Computed properties of TaPt2Ni (I-4m2)

The starting structure is a calculated one from the Alexandria database (agm003165642).

Structure relaxed by r2SCAN in a DFT program. Relaxed separately: the hybrid HSE06.

Computing times, on virtual CPUs of a shared Intel Xeon server
Method | k-points | One run
r2SCAN | 13×13×13 | 2.6 min on 1 CPU
r2SCAN+SOC | 13×13×13 | 2.8 min on 8 CPUs
HSE06 | 11×11×11 | 74 s on 8 CPUs
PBEsol+DMFT (w2dynamics) | 16×16×16 | not given
One run is the wall time to compute the 4-atom cell from scratch, at fixed geometry with those k-points, plus any analysis of its bands, orbitals and charges, which differs between methods. DMFT's k-points and times are for primitive cells, which can have fewer atoms, and one run covers its bands and all the iterations of its loop.

The properties listed below are for a state with no moment on Ni. The plasma energy is the unscreened one, from the bands' slopes on the Fermi surface, which was sampled on a fine grid of its own, and not on the k-mesh. It is not the plasmon's energy, which is shifted by transitions between bands. Among metals that have been measured, Drude fits to optical data mostly come within 10% of such values for simple and noble metals. They are up to about 40% lower for transition metals and their compounds, and lower still for strongly correlated ones. The mean over directions is a root mean square. Spin-orbit coupling can matter with Pt and Ta: in tests on metals with 5d elements, it lowered the plasma energy by 5% typically and 17% at most. The resistivity is only the part that phonons cause in a perfect, ordered crystal, by the Boltzmann equation with harmonic phonons and no thermal expansion. In tests, half of 74 compounds measured 1.1 to 2 times r2SCAN's value, or 1.2 to 2.1 times PBEsol's, in part from their defects. A quarter measured more, carbides often several times as much, and a few about a third less than was computed. Spin-orbit coupling is left out, and can matter with Pt or Ta: in tests with Ta, W, Re, Ir and Pt, leaving it out put the resistivity 4 to 36% low. The mean over directions is the inverse of the mean conductivity, and is near a polycrystal's value. HSE06 tends to make a metal's bands too wide and its moments too large, so a GGA is often nearer to measurement.

Tetragonal, I-4m2 (No. 119), with a = 3.831 Å, c = 7.914 Å
Ni 2d (1/2, 0, 1/4)
Ta 2a (0, 0, 0)
Pt 2b (0, 0, 1/2), 2c (0, 1/2, 1/4)

Property | r2SCAN | HSE06
Formation energy (eV/atom) | −0.633 | −0.707
Volume per atom (Å³) | 14.52 | 14.43
Resistivity from phonons at 300 K (mean over directions), in μΩ cm | 11.7 | n/a
Drude plasma energy (mean over directions), in eV | 4.40 | n/a

It has no band gap in r2SCAN, and the states at the Fermi level are mainly Ta d, Pt d and Ni d. It has none in HSE06 either. Dynamical mean-field theory (PBEsol+DMFT in w2dynamics; U = 8.5 eV and J = 0.93 eV on Ni d) describes the paramagnet at 600 K. Such results depend on U and J. The paramagnet is a Fermi liquid. It has a mass enhancement of 1.1 and no large unscreened d moment.

At 0 K, r2SCAN finds no imaginary vibration in a supercell of 500 atoms.